Relaxed structures: In5AlPSb5

In In5AlPSb5, a fraction x of the P atoms was replaced by As. Every composition used one cell of 24 atoms with 2 of these sites, and the atoms and the lattice relaxed.

In5AlPSb5 (P1), relaxed in LDA (VASP):
24
Lattice="0.0009 -8.9035 -0.0038 9.7176 2.2249 0.0101 -2.0524 4.4556 8.6763" pbc="T T T"
Al 9.659 -6.68 0.018
Al 9.659 -2.228 0.02
Sb 1.396 -6.679 0.42
Sb 1.396 -2.227 0.422
In 6.031 -4.451 1.554
In 6.03 0.001 1.556
Sb 7.666 -2.225 1.777
Sb 7.666 2.226 1.779
In 2.78 -2.225 2.897
In 2.78 2.227 2.899
P 4.116 -4.45 3.242
P 4.116 0.001 3.243
In -0.965 -4.45 4.306
In -0.965 0.002 4.308
Sb 0.629 -2.224 4.662
Sb 0.629 2.228 4.664
In 5.062 -4.449 5.639
In 5.062 0.003 5.641
Sb 6.673 -2.223 6.174
Sb 6.672 2.229 6.176
In 1.442 -2.223 7.283
In 1.442 2.228 7.284
Sb 3.048 0.003 7.606
Sb 3.047 4.454 7.608

In5AlPSb5 (P1), relaxed in PBE (CP2K):
24
Lattice="0.0009 -9.1419 -0.0024 9.97 2.2845 0.0054 -2.1098 4.5734 8.9031" pbc="T T T"
Al 9.906 -6.858 0.017
Al 9.906 -2.287 0.018
Sb 1.412 -6.857 0.418
Sb 1.411 -2.287 0.419
In 6.193 -4.572 1.594
In 6.193 -0.001 1.595
Sb 7.878 -2.286 1.812
Sb 7.877 2.285 1.813
In 2.85 -2.285 2.965
In 2.849 2.286 2.967
P 4.23 -4.57 3.323
P 4.23 0.001 3.324
In -0.991 -4.568 4.423
In -0.991 0.003 4.424
Sb 0.644 -2.283 4.784
Sb 0.643 2.288 4.785
In 5.192 -4.569 5.788
In 5.192 0.002 5.789
Sb 6.848 -2.283 6.349
Sb 6.848 2.287 6.351
In 1.472 -2.286 7.474
In 1.472 2.285 7.475
Sb 3.116 0 7.806
Sb 3.116 4.571 7.807

In10Al2AsPSb10 (P1), relaxed in PBE (CP2K):
24
Lattice="0.0011 -9.1724 -0.0028 9.9999 2.2919 0.0057 -2.1162 4.5892 8.9293" pbc="T T T"
Al 9.941 -2.297 0.007
Al 9.95 2.293 0.027
Sb 1.421 -6.873 0.396
Sb 1.412 -2.302 0.413
In 6.206 -4.586 1.599
In 6.275 -0.001 1.557
Sb 7.918 -2.31 1.813
Sb 7.917 2.309 1.816
In 2.82 -6.826 2.96
In 2.822 -2.345 2.966
P 4.242 -4.586 3.333
As 4.242 0.001 3.335
In -1.022 -4.581 4.449
In -0.989 0.003 4.437
Sb 0.628 -2.301 4.802
Sb 0.626 2.309 4.802
In 5.197 -4.588 5.802
In 5.238 0.005 5.875
Sb 6.863 -2.307 6.39
Sb 6.877 2.311 6.37
In 1.49 -2.295 7.489
In 1.473 2.293 7.494
Sb 3.118 0.005 7.841
Sb 3.126 4.581 7.818

In5AlAsSb5 (P1), relaxed in LDA (VASP):
24
Lattice="0.0007 -8.9583 -0.0036 9.7645 2.2389 0.0076 -2.0644 4.4828 8.7228" pbc="T T T"
Al 9.726 -6.72 0.013
Al 9.725 -2.241 0.015
Sb 1.405 -6.72 0.394
Sb 1.404 -2.241 0.396
In 6.111 -4.478 1.52
In 6.111 0.001 1.521
Sb 7.733 -2.239 1.777
Sb 7.733 2.24 1.779
In 2.724 -2.239 2.896
In 2.723 2.241 2.898
As 4.139 -4.478 3.26
As 4.139 0.001 3.262
In -0.993 -4.478 4.341
In -0.993 0.001 4.342
Sb 0.596 -2.239 4.694
Sb 0.596 2.241 4.696
In 5.102 -4.476 5.731
In 5.102 0.003 5.732
Sb 6.706 -2.237 6.228
Sb 6.706 2.242 6.23
In 1.455 -2.237 7.311
In 1.454 2.242 7.312
Sb 3.05 0.003 7.645
Sb 3.05 4.482 7.647

In5AlAsSb5 (P1), relaxed in PBE (CP2K):
24
Lattice="0.0011 -9.2027 -0.0027 10.0299 2.2994 0.0054 -2.1228 4.6043 8.9543" pbc="T T T"
Al 9.989 -6.904 0.015
Al 9.988 -2.303 0.017
Sb 1.423 -6.903 0.396
Sb 1.422 -2.302 0.397
In 6.286 -4.602 1.554
In 6.285 0 1.556
Sb 7.956 -2.301 1.811
Sb 7.956 2.301 1.812
In 2.796 -2.301 2.969
In 2.795 2.3 2.971
As 4.26 -4.601 3.345
As 4.259 0 3.347
In -1.023 -4.597 4.457
In -1.023 0.005 4.459
Sb 0.608 -2.296 4.817
Sb 0.607 2.305 4.819
In 5.247 -4.601 5.89
In 5.246 0.001 5.891
Sb 6.894 -2.3 6.411
Sb 6.894 2.302 6.413
In 1.486 -2.3 7.506
In 1.485 2.301 7.507
Sb 3.123 0.001 7.846
Sb 3.123 4.602 7.847
